Trigonal LiPt2CuO6 from first principles

This crystal was built from LiOs2CuO6 (R32; itself made from LiOsO3 by substitution) by replacing Os by Pt.

How was it computed?
We optimised the atoms and lattice with plane-wave PBE in VASP, keeping the symmetry. We then ran PBE+U (GPAW; U = 5.0 eV on Cu 3d) on the result. For comparison we relaxed it with the machine-learned potential MACE-MPA-0.

Computing times, on virtual CPUs of a shared server
Method | k-points | One run
PBE (VASP) | 7×7×7 | not given
PBE+U (GPAW) | 7×7×7 | 3.5 min on 8 CPUs
r2SCAN (GPAW) | 7×7×7 | 13 min on 8 CPUs
MACE-MPA-0 | n/a | under 1 s on 1 CPU
One run is the wall time to compute the 10-atom cell from scratch, at fixed geometry with those k-points, plus any analysis of its bands, orbitals and charges, which differs between methods.

A machine-learned potential finds that this structure, once disturbed, distorts and gains at least 39 meV per atom. PBE often misses the gap of magnetic compounds like this one. The spins were started parallel, and another order may lie lower.

Where are the atoms?
The crystal is trigonal (R32). Its primitive cell in fractional coordinates:
a, b, c = 5.414, 5.414, 5.414 Å; α, β, γ = 57.58°, 57.58°, 57.58°
Li 0.5 0.5 0.5
O 0.143 0.5 0.857
O 0.5 0.857 0.143
O 0.857 0.143 0.5
O 0 0.6402 0.3598
O 0.6402 0.3598 0
O 0.3598 0 0.6402
Cu 0 0 0
Pt 0.2478 0.2478 0.2478
Pt 0.7522 0.7522 0.7522

What is known of its stability?
At 0 K, MACE-MPA-0 finds it unstable, with imaginary vibration at the zone centre (down to 213i cm⁻¹).

What does the calculation predict?
Formation energy (eV/atom): PBE gives −0.656
Spin moment per atom (μB): PBE gives 0.15, PBE+U gives 0.00
Volume per atom (Å³): PBE gives 10.60, MACE-MPA-0 gives 10.52
Bulk modulus (GPa): MACE-MPA-0 gives 159

It has no band gap in PBE, and the states at the Fermi level are mainly O p, Pt d and Cu d. In Quantum ESPRESSO, PBE converged to another spin state.